Relaxed structures: CuAlSnO4

One point defect at a time was put into CuAlSnO4: Sn-on-Al antisite; Sn-on-Cu antisite; Cu interstitial. The perfect cell has 28 atoms. Its lattice was held, and the atoms relaxed.

CuAlSnO4 (Imma), spin-polarized, relaxed in PBE:
{"group": "Imma", "cell": {"a": 5.842, "b": 6.352, "c": 8.661}, "sites": [["Al", "4e", 0, 0.25, 0.8551], ["Cu", "4c", 0.25, 0.25, 0.25], ["O", "8h", 0, 0.0125, 0.7406], ["O", "8i", 0.2488, 0.25, 0.515], ["Sn", "4b", 0, 0, 0.5]]}

A neutral Sn-on-Al antisite in CuAlSnO4 (Imma), 28-atom cell, spin-polarized, relaxed in PBE:
28
Lattice="-5.8422 0 0 0 -6.3524 0 0 0 8.6613" pbc="T T T"
Sn 0 -4.764 1.328
O -2.921 -6.221 2.004
O -2.921 -3.308 2.004
Cu -4.262 -1.588 2.288
Cu -1.58 -1.588 2.288
O 0 -2.958 2.453
O 0 -0.219 2.453
Al -2.921 -4.764 3.06
O -4.389 -4.764 4.173
O -1.453 -4.764 4.173
Sn 0 -3.151 4.489
O -4.379 -1.588 4.515
O -1.463 -1.588 4.515
Sn 0 -0.025 4.489
Al -2.921 -1.588 5.572
Cu -4.262 -4.764 6.308
Cu -1.581 -4.764 6.308
O -2.921 -3.062 6.53
O 0 -3.071 6.517
O -2.921 -0.114 6.53
O 0 -0.105 6.517
Al 0 -1.588 7.493
O -4.294 -4.764 8.463
O -1.548 -4.764 8.463
Sn -2.921 -3.167 8.576
O -4.36 -1.588 8.578
O -1.482 -1.588 8.578
Sn -2.921 -0.009 8.576

A neutral Sn-on-Cu antisite in CuAlSnO4 (Imma), 28-atom cell, spin-polarized, relaxed in PBE:
{"group": "P2/m", "cell": {"a": 5.842, "b": 6.352, "c": 8.661, "beta": 90.0}, "sites": [["Al", "2m", 0.2512, 0, 0.3958], ["Al", "2n", 0.2506, 0.5, 0.1102], ["Cu", "1a", 0, 0, 0], ["Cu", "1f", 0, 0.5, 0.5], ["Cu", "1h", 0.5, 0.5, 0.5], ["O", "2m", 0.0056, 0, 0.2638], ["O", "2m", 0.4923, 0, 0.7249], ["O", "2n", 0.01, 0.5, 0.2436], ["O", "2n", 0.4955, 0.5, 0.7647], ["O", "4o", 0.2361, 0.2762, 0.9875], ["O", "4o", 0.2479, 0.2376, 0.5039], ["Sn", "1d", 0.5, 0, 0], ["Sn", "4o", 0.2381, 0.2547, 0.7413]]}

A neutral Cu interstitial in CuAlSnO4 (Imma), 28-atom cell, spin-polarized, relaxed in PBE:
29
Lattice="-5.8422 0 0 0 -6.3524 0 0 0 8.6613" pbc="T T T"
O -4.331 -4.712 0.165
O -1.511 -4.712 0.165
Al 0 -4.805 1.229
O -2.921 -6.231 1.89
O -2.921 -2.984 1.987
O 0 -0.034 2.026
O 0 -3.276 2.143
Cu -4.407 -1.414 2.208
Cu -1.435 -1.414 2.208
Al -2.921 -4.611 2.747
O -4.257 -4.663 3.928
O -1.585 -4.663 3.928
Sn 0 -3.32 4.226
O -4.358 -1.869 4.367
O -1.484 -1.869 4.367
Sn 0 -0.085 4.564
Cu -2.921 -5.515 5.206
Al -2.921 -2.009 5.427
O 0 -2.965 6.419
O -2.921 -0.564 6.473
O -2.921 -3.402 6.585
Cu -4.639 -4.715 6.709
Cu -1.203 -4.715 6.709
O 0 -6.334 6.876
Al 0 -1.592 7.553
Sn -2.921 -0.003 8.478
Sn -2.921 -3.139 8.637
O -4.335 -1.617 8.569
O -1.507 -1.617 8.569
